Relaxed structures: InGa6As7

In InGa6As7, one As atom in 21 (site 5 of 7) was replaced by P, Te or Bi. All runs used one cell of 42 atoms, in which the atoms and the lattice relaxed.

InGa6As7 (Cm), relaxed in PBEsol:
{"group": "Cm", "cell": {"a": 7.004, "b": 4.042, "c": 23.286, "beta": 95.75}, "sites": [["As", "2a", 0.0349, 0.5, 0.6047], ["As", "2a", 0.108, 0, 0.3241], ["As", "2a", 0.1814, 0.5, 0.044], ["As", "2a", 0.2484, 0, 0.7451], ["As", "2a", 0.3215, 0.5, 0.4644], ["As", "2a", 0.3946, 0, 0.1837], ["As", "2a", 0.4619, 0.5, 0.8854], ["Ga", "2a", 0.0701, 0.5, 0.7105], ["Ga", "2a", 0.1432, 0, 0.4299], ["Ga", "2a", 0.2163, 0.5, 0.1492], ["Ga", "2a", 0.2836, 0, 0.8508], ["Ga", "2a", 0.3567, 0.5, 0.5702], ["Ga", "2a", 0.4297, 0, 0.2895], ["In", "2a", 0.4995, 0.5, 0.9986]]}

P substituting for As (site 5 of 7) in InGa6As7 (Cm), 1 in 21, relaxed in r2SCAN:
42
Lattice="-6.0597 3.4974 -0.0017 -6.0601 -3.4982 -0.0029 2.0288 1.1703 23.149" pbc="T T T"
As -4.044 -2.33 1.034
As -6.056 1.168 1.034
As -2.02 1.161 1.035
Ga -4.04 -2.33 3.468
Ga -6.057 1.167 3.468
Ga -2.018 1.165 3.47
As -6.066 -1.162 4.272
As -8.079 2.324 4.272
As -4.032 2.336 4.273
Ga -6.104 -1.138 6.724
Ga -8.077 2.278 6.724
Ga -3.99 2.36 6.725
P -8.077 0 7.495
As -4.037 0.001 7.495
As 0.002 0.001 7.497
Ga -8.076 0.002 9.881
Ga -4.036 0.002 9.937
Ga 0.004 0.002 9.939
As -10.089 1.163 10.727
As -6.063 1.163 10.729
As -2.016 1.176 10.73
Ga -10.088 1.164 13.178
Ga -6.061 1.164 13.18
Ga -2.014 1.176 13.181
As -6.051 -1.166 13.985
As -2.015 -1.159 13.987
As -4.038 2.332 13.987
Ga -6.052 -1.164 16.436
Ga -2.014 -1.161 16.438
Ga -4.034 2.334 16.437
As -8.073 0.003 17.234
As -4.034 0.003 17.24
As -6.054 3.499 17.24
Ga -8.071 0.004 19.685
Ga -4.033 0.004 19.69
Ga -6.052 3.5 19.689
As -4.032 -2.329 20.492
As -6.053 1.169 20.5
As -2.012 1.17 20.493
In -4.031 -2.328 23.128
In -6.051 1.17 23.141
In -2.011 1.171 23.129

P substituting for As (site 5 of 7) in InGa6As7 (Cm), 1 in 21, relaxed in PBEsol:
42
Lattice="-6.0501 3.494 0.0007 -6.0503 -3.4943 0.0003 2.0148 1.1661 23.1193" pbc="T T T"
As -4.039 -2.327 1.03
As -6.047 1.166 1.031
As -2.017 1.159 1.03
Ga -4.036 -2.328 3.467
Ga -6.048 1.166 3.468
Ga -2.017 1.162 3.467
As -6.057 -1.161 4.267
As -8.067 2.322 4.267
As -4.027 2.334 4.267
Ga -6.103 -1.134 6.718
Ga -8.067 2.269 6.719
Ga -3.981 2.36 6.718
P -8.067 0.001 7.495
As -4.034 0.001 7.488
As 0 0.001 7.487
Ga -8.068 0 9.87
Ga -4.034 0 9.93
Ga -0.001 0 9.93
As -10.076 1.16 10.715
As -6.059 1.161 10.715
As -2.017 1.175 10.714
Ga -10.078 1.161 13.164
Ga -6.058 1.161 13.164
Ga -2.018 1.173 13.163
As -6.047 -1.167 13.968
As -2.018 -1.158 13.967
As -4.039 2.328 13.968
Ga -6.05 -1.165 16.418
Ga -2.019 -1.162 16.418
Ga -4.036 2.329 16.418
As -8.068 0.001 17.22
As -4.036 0.001 17.225
As -0.002 0 17.224
Ga -8.067 0.002 19.671
Ga -4.037 0.002 19.674
Ga -6.052 3.493 19.675
As -4.035 -2.329 20.474
As -6.053 1.165 20.484
As -2.019 1.166 20.474
In -4.035 -2.329 23.095
In -6.053 1.166 23.11
In -2.019 1.166 23.095

Te substituting for As (site 5 of 7) in InGa6As7 (Cm), 1 in 21, relaxed in r2SCAN:
42
Lattice="-6.1458 3.5551 0.0018 -6.1399 -3.5449 0.0037 2.036 1.1755 23.1849" pbc="T T T"
As -10.232 1.19 0.983
As -6.146 1.187 0.981
As -2.047 1.192 0.979
Ga -4.096 -2.362 3.417
Ga -6.143 1.189 3.417
Ga -2.049 1.182 3.415
As -6.135 -1.181 4.182
As -2.046 -1.175 4.18
As -4.102 2.367 4.18
Ga -5.979 -1.278 6.609
Ga -2.052 -0.991 6.608
Ga -4.273 2.268 6.606
Te -8.194 0.005 7.506
As -4.098 0.002 7.536
As -0.003 -0.002 7.534
Ga -4.103 -0.001 10.031
Ga -0.008 -0.005 10.029
Ga -8.198 0.002 10.219
As -4.119 -2.356 10.81
As -6.13 1.197 10.81
As -2.055 1.159 10.808
Ga -4.111 -2.363 13.294
Ga -6.143 1.189 13.294
Ga -2.057 1.17 13.292
As -6.154 -1.179 14.049
As -8.199 2.363 14.049
As -4.098 2.369 14.047
Ga -6.152 -1.182 16.517
Ga -8.201 2.367 16.517
Ga -4.104 2.366 16.515
As -8.198 0.003 17.278
As -4.102 -0.001 17.272
As -0.007 -0.003 17.27
Ga -8.2 0.001 19.736
Ga -4.102 -0.002 19.731
Ga -0.008 -0.003 19.729
As -4.1 -2.367 20.512
As -6.15 1.185 20.504
As -2.055 1.181 20.511
In -4.104 -2.369 23.146
In -6.154 1.183 23.132
In -2.059 1.178 23.144

Te substituting for As (site 5 of 7) in InGa6As7 (Cm), 1 in 21, relaxed in PBEsol:
42
Lattice="-6.1336 3.5478 0.0022 -6.1279 -3.538 0.0044 2.0301 1.172 23.1256" pbc="T T T"
As -10.212 1.187 0.977
As -6.135 1.184 0.975
As -2.043 1.19 0.973
Ga -4.09 -2.358 3.408
Ga -6.13 1.187 3.408
Ga -2.046 1.178 3.406
As -6.126 -1.178 4.166
As -2.042 -1.175 4.164
As -4.092 2.363 4.164
Ga -5.97 -1.275 6.592
Ga -2.048 -0.992 6.59
Ga -4.262 2.265 6.589
Te -8.178 0.005 7.488
As -4.091 0.002 7.521
As -0.003 -0.002 7.519
Ga -4.096 -0.002 10.008
Ga -0.009 -0.005 10.006
Ga -8.183 0.002 10.191
As -4.113 -2.351 10.785
As -6.118 1.194 10.784
As -2.052 1.155 10.782
Ga -4.104 -2.359 13.263
Ga -6.132 1.186 13.262
Ga -2.054 1.167 13.26
As -6.143 -1.177 14.015
As -8.184 2.357 14.015
As -4.091 2.364 14.013
Ga -6.141 -1.181 16.479
Ga -8.186 2.361 16.479
Ga -4.098 2.36 16.477
As -8.183 0.001 17.236
As -4.095 -0.002 17.229
As -0.009 -0.004 17.226
Ga -8.186 0 19.69
Ga -4.095 -0.004 19.685
Ga -0.01 -0.004 19.683
As -6.14 1.181 20.45
As -4.094 -2.363 20.46
As -2.053 1.177 20.458
In -4.099 -2.366 23.085
In -6.144 1.179 23.069
In -2.057 1.175 23.082

Bi substituting for As (site 5 of 7) in InGa6As7 (Cm), 1 in 21, relaxed in r2SCAN:
42
Lattice="-6.1061 3.5264 -0.0034 -6.1076 -3.5291 -0.0068 2.0553 1.1874 23.3233" pbc="T T T"
As -10.165 1.169 0.978
As -6.114 1.171 0.982
As -2.034 1.189 0.985
Ga -10.168 1.171 3.42
Ga -6.11 1.172 3.424
Ga -2.032 1.185 3.427
As -6.083 -1.188 4.217
As -2.033 -1.15 4.22
As -4.089 2.341 4.221
Ga -5.958 -1.257 6.665
Ga -2.03 -1.008 6.669
Ga -4.209 2.271 6.669
Bi -8.136 0.002 7.532
As -4.066 0.004 7.552
As 0.006 0.003 7.555
Ga -4.062 0.004 10.039
Ga -6.097 3.531 10.039
Ga -8.134 0.003 10.19
As -4.084 -2.337 10.886
As -6.08 1.19 10.887
As -2.028 1.158 10.89
Ga -4.077 -2.336 13.343
Ga -6.078 1.191 13.343
Ga -2.023 1.162 13.347
As -6.106 -1.165 14.136
As -8.131 2.345 14.136
As -4.051 2.363 14.139
Ga -6.095 -1.167 16.592
Ga -8.126 2.354 16.592
Ga -4.053 2.36 16.595
As -8.13 0.006 17.386
As -4.056 0.007 17.38
As 0.014 0.01 17.383
Ga -8.129 0.006 19.841
Ga -4.05 0.006 19.837
Ga 0.018 0.014 19.84
As -4.056 -2.342 20.641
As -6.089 1.185 20.621
As -2.019 1.184 20.645
In -4.053 -2.341 23.286
In -6.086 1.186 23.253
In -2.015 1.185 23.29
